Relaxed structures: NaSbV4O12

Biaxial strain was applied to NaSbV4O12 in the (001) plane. Positive strain is tensile. Indices refer to the conventional cell of the ordered crystal (P-1). The atoms and the rest of the lattice relaxed, so that the only stress is the imposed one.

NaSbV4O12 (P-1), +1% biaxial strain in the (001) plane, relaxed in PBEsol (Quantum ESPRESSO):
{"group": "P-1", "cell": {"a": 5.433, "b": 7.191, "c": 7.23, "alpha": 89.58, "beta": 78.83, "gamma": 69.72}, "sites": [["Na", "1a", 0, 0, 0], ["O", "2i", 0.2002, 0.4493, 0.2545], ["O", "2i", 0.2056, 0.9586, 0.2594], ["O", "2i", 0.2608, 0.2031, 0.868], ["O", "2i", 0.261, 0.6666, 0.8663], ["O", "2i", 0.4634, 0.883, 0.6087], ["O", "2i", 0.4901, 0.3777, 0.5977], ["Sb", "1c", 0, 0.5, 0], ["V", "2i", 0.4861, 0.8804, 0.3269], ["V", "2i", 0.4889, 0.3785, 0.3262]]}

NaSbV4O12 (P-1), +2% biaxial strain in the (001) plane, relaxed in PBEsol (Quantum ESPRESSO):
{"group": "P-1", "cell": {"a": 5.487, "b": 7.175, "c": 7.302, "alpha": 89.25, "beta": 78.83, "gamma": 69.44}, "sites": [["Na", "1a", 0, 0, 0], ["O", "2i", 0.2119, 0.4487, 0.2484], ["O", "2i", 0.2155, 0.9589, 0.255], ["O", "2i", 0.2533, 0.668, 0.8611], ["O", "2i", 0.2548, 0.2042, 0.8636], ["O", "2i", 0.4611, 0.8833, 0.6075], ["O", "2i", 0.4886, 0.3776, 0.5967], ["Sb", "1c", 0, 0.5, 0], ["V", "2i", 0.4903, 0.8803, 0.3269], ["V", "2i", 0.4935, 0.3784, 0.3259]]}

NaSbV4O12 (P-1), +3% biaxial strain in the (001) plane, relaxed in PBEsol (Quantum ESPRESSO):
{"group": "P-1", "cell": {"a": 5.541, "b": 7.16, "c": 7.374, "alpha": 88.93, "beta": 78.83, "gamma": 69.18}, "sites": [["Na", "1a", 0, 0, 0], ["O", "2i", 0.2237, 0.4477, 0.2424], ["O", "2i", 0.2258, 0.9591, 0.2505], ["O", "2i", 0.2457, 0.6692, 0.8559], ["O", "2i", 0.2485, 0.2057, 0.859], ["O", "2i", 0.4592, 0.8836, 0.6064], ["O", "2i", 0.4881, 0.3773, 0.5957], ["Sb", "1c", 0, 0.5, 0], ["V", "2i", 0.4946, 0.88, 0.3268], ["V", "2i", 0.4979, 0.3782, 0.3256]]}

NaSbV4O12 (P-1), +3% biaxial strain in the (001) plane, other dimensions held, relaxed in PBEsol (Quantum ESPRESSO):
{"group": "P-1", "cell": {"a": 5.541, "b": 7.233, "c": 7.373, "alpha": 89.94, "beta": 78.83, "gamma": 69.46}, "sites": [["Na", "1a", 0, 0, 0], ["O", "2i", 0.227, 0.9529, 0.251], ["O", "2i", 0.228, 0.4433, 0.2401], ["O", "2i", 0.2411, 0.6712, 0.8532], ["O", "2i", 0.2465, 0.2093, 0.8551], ["O", "2i", 0.4648, 0.8831, 0.6066], ["O", "2i", 0.4945, 0.377, 0.5945], ["Sb", "1c", 0, 0.5, 0], ["V", "2i", 0.4931, 0.8775, 0.3293], ["V", "2i", 0.4989, 0.3761, 0.3261]]}
